Computed properties of HfZrTi2N4O2 (P1)

This crystal was built from ZrTiN2O (Cc; itself made from Zr2N2O by substitution) by replacing 50% of the Zr by Hf in an ordered pattern.

Method
Our DFT code relaxed the cell in PBE, with our DFT code's soft PAW datasets, plane waves to 420 eV, Gaussian smearing of 0.02 eV. That geometry also served for the hybrid HSE06 (our DFT code). A copy was also relaxed with the machine-learned potential SevenNet-l3i5.

Computing times, on virtual CPUs of a shared Intel Xeon (Granite Rapids) server
Method | k-points | One run
PBE (our DFT code) | 6×6×5 | 2.5 min on 1 CPU
rSCAN (VASP) | 6×6×5 | not given
HSE06 (our DFT code) | 3×3×3 | 4 min on 1 CPU
SevenNet-l3i5 | n/a | under 1 s on 1 CPU
One run is the wall time to compute the 10-atom cell from scratch, at fixed geometry with those k-points, plus any analysis of its bands, orbitals and charges, which differs between methods.

The HSE06 k-mesh misses a band edge, which was reached by a step of 0.12 eV along the PBE bands.

Structure
The crystal is triclinic (P1). Its primitive cell in POSCAR format:
HfZrTi2N4O2
1.0
2.513 -4.6581 -0.0025
5.2613 -0.0096 -0.0018
-2.7284 1.6389 4.8015
N O Ti Hf Zr
4 2 2 1 1
Direct
0.9314 0.0212 0.7277
0.0257 0.9288 0.2257
0.7719 0.5302 0.246
0.5258 0.7748 0.7466
0.4223 0.2753 0.2778
0.279 0.4216 0.7778
0.1332 0.6816 0.4256
0.6847 0.1328 0.9281
0.3797 0.8462 0.0697
0.8462 0.3874 0.5751

Hf has 4 N at 2.10 to 2.36 and 2 O at 2.06 to 2.20 Å; Zr has 4 N at 2.10 to 2.41 and 2 O at 2.07 to 2.23 Å; Ti has 4 N at 1.85 to 2.11 and 1 O at 2.01 Å.

Properties
Property | PBE | HSE06 | SevenNet-l3i5
Band gap (eV) | 1.71 | 2.83 | n/a
Formation energy (eV/atom) | −1.960 | n/a | −2.015
Volume per atom (Å³) | 11.75 | n/a | 11.78
Bulk modulus (GPa) | n/a | n/a | 201

In PBE the gap is indirect; the valence edge is mainly N p; the conduction edge is mainly Ti d.

Stability
At 0 K, PBE finds no imaginary vibration at the zone centre.